Relaxed structures: MoReS4

Sheets with different numbers of (100) layers were taken from layered MoReS4, stacked as in the bulk. Indices refer to the conventional cell of the ordered crystal (C2/m). On the hexagonal axes of the simpler crystal in which Mo and Re aren't told apart, (100) is of the type {0001}. Each sheet stands free in vacuum, and its atoms and in-plane lattice relaxed.

MoReS4 (C2/m), relaxed in LDA (SIESTA):
{"group": "C2/m", "cell": {"a": 24.402, "b": 3.089, "c": 5.405, "beta": 102.65}, "sites": [["Mo", "4i", 0.1251, 0.5, 0.9403], ["Re", "4i", 0.1248, 0, 0.4766], ["S", "4i", 0.0563, 0, 0.7239], ["S", "4i", 0.0609, 0.5, 0.2265], ["S", "4i", 0.189, 0.5, 0.3542], ["S", "4i", 0.1937, 0, 0.8584]]}

A sheet of MoReS4 (C2/m), 1 layer, relaxed in LDA (SIESTA):
6
Lattice="5.4378 0 0 0 3.0678 0 0 0 16.2735" pbc="T T F"
S 1.802 0 6.484
S 4.537 1.534 6.629
Re 3.486 0 8.136
Mo 1.015 1.534 8.136
S 4.537 1.534 9.643
S 1.802 0 9.788

A sheet of MoReS4 (C2/m), 2 layers, relaxed in LDA (SIESTA):
12
Lattice="5.4153 0 0 0 3.0872 0 0 0 22.2929" pbc="T T F"
S 1.794 0 6.544
S 4.51 1.544 6.674
Re 3.487 0 8.18
Mo 0.996 1.544 8.181
S 4.507 1.544 9.704
S 1.796 0 9.824
S 0.876 1.544 12.469
S 3.58 0 12.589
Mo 1.677 0 14.112
Re 4.601 1.544 14.113
S 3.578 0 15.619
S 0.879 1.544 15.749
